Relaxed structures: GaAlSbBi

The amount of Si in strained GaAlSbBi was varied, by putting it in place of one Bi atom in cells of 36 and 16 atoms. In each cell the atoms and the lattice normal to the strained plane relaxed.

Si substituting for Bi in GaAlSbBi (P3m1), under +0.75% of biaxial strain in the (0001) plane (on the ordered crystal's own axes), 11.1% Si, relaxed in PBE (VASP):
{"group": "R3m", "cell": {"a": 13.482, "c": 21.781}, "sites": [["Al", "9b", 0.1001, 0.2002, 0.0579], ["Al", "9b", 0.1097, 0.5549, 0.388], ["Al", "9b", 0.1109, 0.2219, 0.3859], ["Bi", "3a", 0, 0, 0.4308], ["Bi", "3a", 0, 0, 0.7641], ["Bi", "18c", 0.0019, 0.3374, 0.7634], ["Ga", "3a", 0, 0, 0.2106], ["Ga", "3a", 0, 0, 0.5585], ["Ga", "3a", 0, 0, 0.8914], ["Ga", "18c", 0.0001, 0.3341, 0.558], ["Sb", "9b", 0.109, 0.218, 0.2615], ["Sb", "9b", 0.1104, 0.2207, 0.9328], ["Sb", "9b", 0.1106, 0.5553, 0.2638], ["Si", "3a", 0, 0, 0.0971]]}

Si substituting for Bi in GaAlSbBi (P3m1), under +0.75% of biaxial strain in the (0001) plane (on the ordered crystal's own axes), 25% Si, relaxed in PBE (VASP):
16
Lattice="2.2456 -3.8927 7.1647 -2.2484 3.8911 7.1647 -8.9879 0 0.0017" pbc="T T T"
Bi -6.693 1.325 2.738
Bi -2.283 1.308 2.711
Al -4.493 -0.236 3.548
Al -8.97 0.01 3.592
Sb -8.953 0.02 6.303
Sb -4.539 -0.001 6.269
Ga -4.492 -2.594 7.139
Ga -0.019 -2.605 7.096
Ga -2.266 1.286 7.096
Ga -6.738 1.299 7.377
Si -6.733 1.302 9.851
Bi -2.257 1.26 9.875
Al -8.778 0.121 10.675
Al -4.699 0.118 10.713
Sb -8.976 0.007 13.393
Sb -4.519 -0.039 13.434
